Relaxed structures: PbSb2O3S3

In PbSb2O3S3, a fraction x of the Sb atoms was replaced by Bi. Every composition used one cell of 18 atoms with 4 of these sites, and the atoms and the lattice relaxed.

Pb2BiSb3O6S6 (P1), relaxed in PBEsol:
18
Lattice="5.9611 -0.061 -0.1205 -2.8049 -4.9013 -5.6321 -2.909 5.1229 -5.7681" pbc="T T T"
Pb -0.548 0.118 -11.389
S -3.359 0.051 -10.371
Sb -2.604 -1.61 -8.613
Bi -2.68 1.835 -8.619
O -1.9 0.021 -7.66
S 1.401 -1.611 -7.158
S -1.589 -3.18 -7.07
S 1.242 1.994 -7.113
S -1.538 3.488 -7.061
Pb -0.658 0.02 -5.586
S 2.429 0.049 -4.69
O 2.071 -3.016 -3.982
O -1.069 -1.823 -3.966
O -1.067 1.998 -3.973
O 1.918 3.057 -4.031
Sb 3.222 -1.637 -3.038
Sb 3.162 1.723 -3.029
O 3.913 0.049 -2.097

PbBiSbO3S3 (P1), relaxed in r2SCAN:
18
Lattice="6.0888 -0.12 -0.1136 -2.8268 -4.8806 -5.6795 -3.0295 5.2261 -5.8685" pbc="T T T"
Pb -0.611 0.145 -11.507
S -3.454 0.178 -10.465
Bi -2.771 1.947 -8.76
Sb -2.636 -1.506 -8.748
O -1.984 0.14 -7.787
S -1.648 3.601 -7.269
S 1.498 -1.512 -7.231
S 1.263 1.981 -7.248
S -1.68 -3.012 -7.097
Pb -0.727 0.033 -5.676
S 2.518 -0.054 -4.747
O 1.853 3.158 -4.124
O 2.148 -3.058 -3.986
O -1.09 -1.835 -3.973
O -0.998 2.055 -4.024
Sb 3.336 -1.739 -3.031
Bi 3.202 1.714 -3.042
O 3.988 -0.093 -2.07

PbBiSbO3S3 (P1), relaxed in PBEsol:
18
Lattice="6.1255 -0.1565 -0.189 -2.7364 -4.7597 -5.3864 -3.0017 5.3691 -5.7653" pbc="T T T"
Pb -0.433 0.33 -11.14
S -3.362 0.335 -10.229
Sb -2.519 -1.326 -8.451
Bi -2.703 2.145 -8.507
O -1.873 0.336 -7.522
S 1.341 2.154 -7.065
S -1.526 3.835 -7.026
S 1.669 -1.307 -6.931
S -1.59 -2.832 -6.781
Pb -0.626 0.103 -5.469
S 2.57 -0.048 -4.748
O 1.879 3.23 -4.121
O -0.994 2.121 -3.984
O 2.201 -3.022 -3.889
O -1.052 -1.756 -3.837
Sb 3.412 -1.709 -2.97
Bi 3.229 1.762 -3.025
O 4.058 -0.047 -2.041
